Relaxed structures: Mg2ZnN2

In Mg2ZnN2, every N atom was replaced by P or As. Each began in the structure of Mg2ZnN2, and the atoms and the lattice relaxed within its symmetry.

Mg2ZnP2 (I4/mmm), unstable to distortion according to a learned potential, relaxed in PBEsol (VASP):
{"group": "I4/mmm", "cell": {"a": 3.763, "c": 14.629}, "sites": [["Mg", "4e", 0, 0, 0.3298], ["P", "4e", 0, 0, 0.1498], ["Zn", "2a", 0, 0, 0]]}
